Relaxed structures: HfSSe

In HfSSe, one Hf atom in 15 (site 4 of 5) was replaced by Zr, Nb or Bi. All runs used one cell of 45 atoms, in which the atoms and the lattice relaxed.

HfSSe (P3m1), relaxed in PBE+D3(BJ) (VASP):
{"group": "P3m1", "cell": {"a": 3.655, "c": 29.616}, "sites": [["Hf", "1c", "2/3", "1/3", 0.0061], ["Hf", "1c", "2/3", "1/3", 0.1973], ["Hf", "1c", "2/3", "1/3", 0.3984], ["Hf", "1c", "2/3", "1/3", 0.5983], ["Hf", "1c", "2/3", "1/3", 0.7974], ["S", "1a", 0, 0, 0.1499], ["S", "1a", 0, 0, 0.3501], ["S", "1a", 0, 0, 0.75], ["S", "1b", "1/3", "2/3", 0.0534], ["S", "1b", "1/3", "2/3", 0.4466], ["Se", "1a", 0, 0, 0.544], ["Se", "1a", 0, 0, 0.9509], ["Se", "1b", "1/3", "2/3", 0.2524], ["Se", "1b", "1/3", "2/3", 0.6527], ["Se", "1b", "1/3", "2/3", 0.8525]]}

Zr substituting for Hf (site 4 of 5) in HfSSe (P3m1), 1 in 15, relaxed in PBE+D3(BJ) (VASP):
{"group": "P31m", "cell": {"a": 6.333, "c": 29.606}, "sites": [["Hf", "1a", 0, 0, 0.2027], ["Hf", "1a", 0, 0, 0.6016], ["Hf", "1a", 0, 0, 0.8027], ["Hf", "1a", 0, 0, 0.9939], ["Hf", "2b", "1/3", "2/3", 0.2026], ["Hf", "2b", "1/3", "2/3", 0.4017], ["Hf", "2b", "1/3", "2/3", 0.6016], ["Hf", "2b", "1/3", "2/3", 0.8027], ["Hf", "2b", "1/3", "2/3", 0.9939], ["S", "3c", 0, 0.3333, 0.25], ["S", "3c", 0, 0.3333, 0.6499], ["S", "3c", 0, 0.3333, 0.8501], ["S", "3c", 0, "2/3", 0.9466], ["S", "3c", 0, 0.6667, 0.5534], ["Se", "3c", 0, "1/3", 0.0491], ["Se", "3c", 0, 0.3358, 0.4563], ["Se", "3c", 0, 0.6642, 0.347], ["Se", "3c", 0, "2/3", 0.7476], ["Se", "3c", 0, 0.6667, 0.1475], ["Zr", "1a", 0, 0, 0.4017]]}

Bi substituting for Hf (site 4 of 5) in HfSSe (P3m1), 1 in 15, relaxed in PBE+D3(BJ) (VASP):
{"group": "P31m", "cell": {"a": 6.365, "c": 29.713}, "sites": [["Bi", "1a", 0, 0, 0.5984], ["Hf", "1a", 0, 0, 0.0067], ["Hf", "1a", 0, 0, 0.1967], ["Hf", "1a", 0, 0, 0.3966], ["Hf", "1a", 0, 0, 0.799], ["Hf", "2b", "1/3", "2/3", 0.0067], ["Hf", "2b", "1/3", "2/3", 0.1967], ["Hf", "2b", "1/3", "2/3", 0.3966], ["Hf", "2b", "1/3", "2/3", 0.5983], ["Hf", "2b", "1/3", "2/3", 0.799], ["S", "3c", 0, 0.3332, 0.4444], ["S", "3c", 0, 0.3333, 0.0535], ["S", "3c", 0, 0.6666, 0.3489], ["S", "3c", 0, 0.6667, 0.1498], ["S", "3c", 0, 0.6668, 0.7521], ["Se", "3c", 0, 0.3333, 0.8537], ["Se", "3c", 0, 0.3333, 0.2513], ["Se", "3c", 0, 0.3626, 0.6551], ["Se", "3c", 0, 0.6377, 0.5416], ["Se", "3c", 0, 0.6667, 0.952]]}
